Orthorhombic FeCoPdRu from first principles

FeCoPdRu was modelled from FeCoPtNi (Pmmm; itself made from Ni3Fe by substitution) by replacing Pt by Pd, then replacing Ni by Ru.

PBEsol: plane-wave DFT (VASP), gave the structure

Computing times, on virtual CPUs of a shared server
Method | k-points | One run
PBEsol (VASP) | 11×11×11 | 2.6 min on 2 CPUs
One run is the wall time to compute the 4-atom cell from scratch, at fixed geometry with those k-points, plus any analysis of its bands, orbitals and charges, which differs between methods.

A machine-learned potential finds that this structure, once disturbed, distorts and gains at least 9 meV per atom. The density of states is a broadened average over interpolated bands, and can be 20% or more from the value at the Fermi level itself. The Fermi velocity is from interpolated bands, which at times puts it 10 to 20% too low. Bulk FeCoPdRu was computed with parallel spins. At its relaxed geometry under PBEsol, one antiparallel start ends within 15 meV per magnetic atom, so the true order is left open.

data_FeCoPdRu
_symmetry_space_group_name_H-M 'Pmmm'
_symmetry_Int_Tables_number 47
_cell_length_a 3.559
_cell_length_b 3.716
_cell_length_c 3.736
_cell_angle_alpha 90
_cell_angle_beta 90
_cell_angle_gamma 90
loop_
_atom_site_label
_atom_site_fract_x
_atom_site_fract_y
_atom_site_fract_z
Fe1 0 0 0
Co1 0 0.5 0.5
Ru1 0.5 0.5 0
Pd1 0.5 0 0.5

Property | PBEsol
Formation energy (eV/atom) | 0.183
Spin moment per atom (μB) | 0.99
Volume per atom (Å³) | 12.35
Density of states at E_F (states/eV per atom) | 1.28
Mean Fermi velocity (10⁵ m/s) | 2.9

It has no band gap in PBEsol, and the states at the Fermi level are mainly Ru d, Co d and Fe d. The machine-learned potential SevenNet-l3i5 has no result, as it relaxes the crystal to another structure.

In PBEsol it is unstable against its elements.